Relaxed structures: Fe4STe3

In Fe4STe3, every Fe atom was replaced by Co or Cu. Each began in the structure of Fe4STe3, and the atoms and the lattice relaxed within its symmetry.

Fe4STe3 (P4mm), spin-polarized, relaxed in r2SCAN+rVV10 (VASP):
{"group": "P4mm", "cell": {"a": 3.642, "c": 12.875}, "sites": [["Fe", "2c", 0, 0.5, 0.005], ["Fe", "2c", 0, 0.5, 0.4755], ["S", "1b", 0.5, 0.5, 0.3657], ["Te", "1a", 0, 0, 0.1515], ["Te", "1a", 0, 0, 0.6243], ["Te", "1b", 0.5, 0.5, 0.8585]]}

Co4STe3 (P4mm), relaxed in rev-vdW-DF2 (VASP):
{"group": "P4mm", "cell": {"a": 3.662, "c": 11.501}, "sites": [["Co", "2c", 0, 0.5, 0.0031], ["Co", "2c", 0, 0.5, 0.4752], ["S", "1b", 0.5, 0.5, 0.3747], ["Te", "1a", 0, 0, 0.1472], ["Te", "1a", 0, 0, 0.624], ["Te", "1b", 0.5, 0.5, 0.8586]]}

Cu4STe3 (P4mm), relaxed in rev-vdW-DF2 (VASP):
{"group": "P4mm", "cell": {"a": 3.781, "c": 11.669}, "sites": [["Cu", "2c", 0, 0.5, 0.0045], ["Cu", "2c", 0, 0.5, 0.4748], ["S", "1b", 0.5, 0.5, 0.3629], ["Te", "1a", 0, 0, 0.1586], ["Te", "1a", 0, 0, 0.6323], ["Te", "1b", 0.5, 0.5, 0.8487]]}

Cu4STe3 (P4mm), held on the lattice of Fe4STe3, relaxed in r2SCAN+rVV10 (VASP):
{"group": "P4mm", "cell": {"a": 3.642, "c": 12.872}, "sites": [["Cu", "2c", 0, 0.5, 0.0119], ["Cu", "2c", 0, 0.5, 0.468], ["S", "1b", 0.5, 0.5, 0.3629], ["Te", "1a", 0, 0, 0.1557], ["Te", "1a", 0, 0, 0.6156], ["Te", "1b", 0.5, 0.5, 0.867]]}

Cu4STe3 (P4mm), held on the lattice of Fe4STe3, relaxed in rev-vdW-DF2 (VASP):
{"group": "P4mm", "cell": {"a": 3.635, "c": 12.185}, "sites": [["Cu", "2c", 0, 0.5, 0.0077], ["Cu", "2c", 0, 0.5, 0.4719], ["S", "1b", 0.5, 0.5, 0.3583], ["Te", "1a", 0, 0, 0.1622], ["Te", "1a", 0, 0, 0.6291], ["Te", "1b", 0.5, 0.5, 0.8521]]}
